CoCuSn (P63/mmc)

CoCuSn was derived from CoCuIn (P63/mmc; itself made from Ni2In by substitution) by replacing In by Sn.

How was it computed?
We optimised the atoms and lattice with plane-wave PBEsol in GPAW, keeping the symmetry. For comparison we relaxed it with the machine-learned potential MACE-MPA-0 and PBE (VASP).

Computing times, on virtual CPUs of a shared server
Method | k-points | One run
PBEsol (GPAW) | 10×10×7 | 94 s on 2 CPUs
PBE (VASP) | 10×10×7 | not given
MACE-MPA-0 | n/a | under 1 s on 1 CPU
One run is the wall time to compute the 6-atom cell from scratch, at fixed geometry with those k-points, plus any analysis of its bands, orbitals and charges, which differs between methods.

The density of states is a broadened average over interpolated bands, and can be 20% or more from the value at the Fermi level itself. The properties listed below are for a state with no moment on Co.

Where are the atoms?
The crystal is hexagonal (P63/mmc). Its primitive cell in POSCAR format:
CoCuSn
1.0
4.2387 0 0
-2.1193 3.6708 0
0 0 5.3396
Co Cu Sn
2 2 2
Direct
0 0 0.5
0 0 0
0.6667 0.3333 0.75
0.3333 0.6667 0.25
0.6667 0.3333 0.25
0.3333 0.6667 0.75

What is known of its stability?
At 0 K, MACE-MPA-0 finds no imaginary vibration in a supercell of 48 atoms. In PBEsol it is unstable against its elements.

What does the calculation predict?
Property | Method and value
Formation energy (eV/atom) | PBEsol gives 0.114, MACE-MPA-0 gives 0.133, PBE gives 0.165
Volume per atom (Å³) | PBEsol gives 13.85, MACE-MPA-0 gives 14.46, PBE gives 14.52
Bulk modulus (GPa) | MACE-MPA-0 gives 124
Density of states at E_F (states/eV per atom) | PBEsol gives 0.69, PBE gives 0.74

It has no band gap in PBEsol, and the states at the Fermi level are mainly Co d.